Relaxed structures: Hf2ZrS5Se

In Hf2ZrS5Se, every Hf atom was replaced by Ti, Sn or Pt. Each began in the structure of Hf2ZrS5Se, and the atoms and the lattice relaxed within its symmetry.

Pt2ZrS5Se (P3m1), held on the lattice of Hf2ZrS5Se, relaxed in PBE+D3(BJ) (GPAW):
{"group": "P3m1", "cell": {"a": 3.633, "c": 17.385}, "sites": [["Pt", "1a", 0, 0, 0.7085], ["Pt", "1a", 0, 0, 0.9792], ["S", "1b", "1/3", "2/3", 0.3943], ["S", "1b", "1/3", "2/3", 0.7764], ["S", "1c", "2/3", "1/3", 0.225], ["S", "1c", "2/3", "1/3", 0.6391], ["S", "1c", "2/3", "1/3", 0.9102], ["Se", "1b", "1/3", "2/3", 0.0572], ["Zr", "1a", 0, 0, 0.3101]]}
